Relaxed structures: PdNiSi

Films of PdNiSi with (10-10) faces were cut to different thicknesses. Each has the bulk's composition, and bare surfaces. Indices refer to the conventional cell of the ordered crystal (P-62m). The in-plane lattice was held at the bulk's, and all atoms relaxed.

The (10-10) surface of PdNiSi (P-62m), 5.3 Å film, relaxed in PBE:
9
Lattice="6.1548 0 0 0 3.5043 0 0 0 17.2686" pbc="T T F"
Pd 1.648 1.752 6.651
Si 0.019 0 6.891
Ni 3.933 0 7.33
Ni 1.637 0 8.634
Si 3.136 1.752 8.634
Pd 5.571 1.752 8.634
Ni 3.933 0 9.939
Si 0.019 0 10.377
Pd 1.648 1.752 10.617

The (10-10) surface of PdNiSi (P-62m), 10.7 Å film, relaxed in PBE:
18
Lattice="6.1548 0 0 0 3.5043 0 0 0 22.5988" pbc="T T F"
Pd 1.609 1.752 6.653
Si 6.128 0 6.898
Ni 3.884 0 7.321
Si 3.103 1.752 8.589
Pd 5.557 1.752 8.645
Ni 1.562 0 8.682
Ni 3.901 0 9.987
Si 0.04 0 10.423
Pd 1.914 1.752 10.776
Pd 4.991 1.752 11.823
Si 3.117 0 12.176
Ni 0.824 0 12.611
Ni 4.639 0 13.917
Si 0.025 1.752 14.01
Pd 2.479 1.752 13.954
Ni 0.806 0 15.278
Si 3.05 0 15.7
Pd 4.686 1.752 15.945

The (10-10) surface of PdNiSi (P-62m), 16.0 Å film, relaxed in PBE:
27
Lattice="6.1548 0 0 0 3.5043 0 0 0 27.9291" pbc="T T F"
Pd 1.585 1.752 6.66
Si 6.105 0 6.909
Ni 3.862 0 7.322
Si 3.083 1.752 8.595
Ni 1.544 0 8.683
Pd 5.535 1.752 8.654
Ni 3.881 0 9.992
Si 0.026 0 10.429
Pd 1.893 1.752 10.777
Pd 4.964 1.752 11.829
Si 3.114 0 12.191
Ni 0.821 0 12.618
Ni 4.637 0 13.965
Si 0.041 1.752 13.965
Pd 2.509 1.752 13.965
Ni 0.821 0 15.312
Si 3.114 0 15.738
Pd 4.964 1.752 16.1
Pd 1.893 1.752 17.152
Si 0.026 0 17.5
Ni 3.881 0 17.937
Ni 1.544 0 19.246
Si 3.083 1.752 19.334
Pd 5.535 1.752 19.275
Ni 3.862 0 20.607
Si 6.105 0 21.02
Pd 1.585 1.752 21.269

The (10-10) surface of PdNiSi (P-62m), 21.3 Å film, relaxed in PBE:
36
Lattice="6.1548 0 0 0 3.5043 0 0 0 33.2594" pbc="T T F"
Pd 1.573 1.752 6.659
Si 6.093 0 6.908
Ni 3.85 0 7.323
Si 3.071 1.752 8.596
Ni 1.532 0 8.682
Pd 5.523 1.752 8.655
Ni 3.869 0 9.993
Si 0.015 0 10.431
Pd 1.882 1.752 10.777
Pd 4.953 1.752 11.829
Si 3.103 0 12.197
Ni 0.81 0 12.617
Ni 4.628 0 13.964
Si 0.032 1.752 13.969
Pd 2.497 1.752 13.972
Ni 0.814 0 15.314
Si 3.112 0 15.746
Pd 4.958 1.752 16.101
Pd 1.881 1.752 17.158
Si 0.035 0 17.514
Ni 3.891 0 17.946
Ni 1.55 0 19.295
Si 3.109 1.752 19.29
Pd 5.575 1.752 19.288
Ni 3.887 0 20.642
Si 0.026 0 21.062
Pd 1.876 1.752 21.43
Pd 4.959 1.752 22.482
Si 3.093 0 22.829
Ni 0.792 0 23.266
Ni 4.61 0 24.577
Pd 2.445 1.752 24.604
Si 6.148 1.752 24.664
Ni 0.773 0 25.936
Si 3.016 0 26.351
Pd 4.651 1.752 26.6
